Relaxed structures: In2AlGaMg2O8

A uniaxial stress strained In2AlGaMg2O8 along [001]. Positive strain is tensile. Indices refer to the conventional cell of the ordered crystal (Pm). The atoms and the rest of the lattice relaxed, so that the only stress is the imposed one.

In2AlGaMg2O8 (Pm), +1% uniaxial strain along [001], relaxed in PBE (VASP):
{"group": "Pm", "cell": {"a": 5.795, "b": 3.337, "c": 8.798, "beta": 103.03}, "sites": [["Al", "1a", 0.2124, 0, 0.636], ["Ga", "1b", 0.7117, 0.5, 0.6365], ["In", "1a", 0.9993, 0, 0.9919], ["In", "1b", 0.4964, 0.5, 0.9911], ["Mg", "1a", 0.7859, 0, 0.3535], ["Mg", "1b", 0.2813, 0.5, 0.3539], ["O", "1a", 0.1385, 0, 0.4132], ["O", "1a", 0.2872, 0, 0.8583], ["O", "1a", 0.7077, 0, 0.1179], ["O", "1a", 0.8875, 0, 0.6287], ["O", "1b", 0.207, 0.5, 0.118], ["O", "1b", 0.3652, 0.5, 0.6306], ["O", "1b", 0.6331, 0.5, 0.4073], ["O", "1b", 0.7869, 0.5, 0.8632]]}

In2AlGaMg2O8 (Pm), +2% uniaxial strain along [001], relaxed in PBE (VASP):
{"group": "Pm", "cell": {"a": 5.785, "b": 3.326, "c": 8.885, "beta": 103.21}, "sites": [["Al", "1a", 0.2126, 0, 0.6362], ["Ga", "1b", 0.7117, 0.5, 0.6366], ["In", "1a", 0.9998, 0, 0.9914], ["In", "1b", 0.4969, 0.5, 0.9906], ["Mg", "1a", 0.7843, 0, 0.3526], ["Mg", "1b", 0.2798, 0.5, 0.3529], ["O", "1a", 0.1377, 0, 0.4143], ["O", "1a", 0.2873, 0, 0.8579], ["O", "1a", 0.709, 0, 0.118], ["O", "1a", 0.8877, 0, 0.6293], ["O", "1b", 0.2083, 0.5, 0.1181], ["O", "1b", 0.3657, 0.5, 0.6313], ["O", "1b", 0.6323, 0.5, 0.4082], ["O", "1b", 0.787, 0.5, 0.8627]]}

In2AlGaMg2O8 (Pm), +3% uniaxial strain along [001], relaxed in PBE (VASP):
{"group": "Pm", "cell": {"a": 5.774, "b": 3.316, "c": 8.972, "beta": 103.4}, "sites": [["Al", "1a", 0.2127, 0, 0.6363], ["Ga", "1b", 0.7116, 0.5, 0.6366], ["In", "1a", 0.0003, 0, 0.9909], ["In", "1b", 0.4976, 0.5, 0.9901], ["Mg", "1a", 0.7826, 0, 0.3516], ["Mg", "1b", 0.2783, 0.5, 0.3518], ["O", "1a", 0.137, 0, 0.4153], ["O", "1a", 0.2874, 0, 0.8577], ["O", "1a", 0.7103, 0, 0.1181], ["O", "1a", 0.8879, 0, 0.6299], ["O", "1b", 0.2096, 0.5, 0.1182], ["O", "1b", 0.3662, 0.5, 0.6321], ["O", "1b", 0.6315, 0.5, 0.4091], ["O", "1b", 0.7871, 0.5, 0.8623]]}

In2AlGaMg2O8 (Pm), +3% uniaxial strain along [001], other dimensions held, relaxed in PBE (VASP):
{"group": "Pm", "cell": {"a": 5.814, "b": 3.348, "c": 8.972, "beta": 103.23}, "sites": [["Al", "1a", 0.2125, 0, 0.6363], ["Ga", "1b", 0.712, 0.5, 0.6368], ["In", "1a", 0.9998, 0, 0.9909], ["In", "1b", 0.4969, 0.5, 0.9899], ["Mg", "1a", 0.7839, 0, 0.3525], ["Mg", "1b", 0.2796, 0.5, 0.3529], ["O", "1a", 0.138, 0, 0.4152], ["O", "1a", 0.2875, 0, 0.8578], ["O", "1a", 0.7088, 0, 0.1173], ["O", "1a", 0.8876, 0, 0.6295], ["O", "1b", 0.2081, 0.5, 0.1174], ["O", "1b", 0.3654, 0.5, 0.6315], ["O", "1b", 0.6327, 0.5, 0.4093], ["O", "1b", 0.7873, 0.5, 0.8625]]}
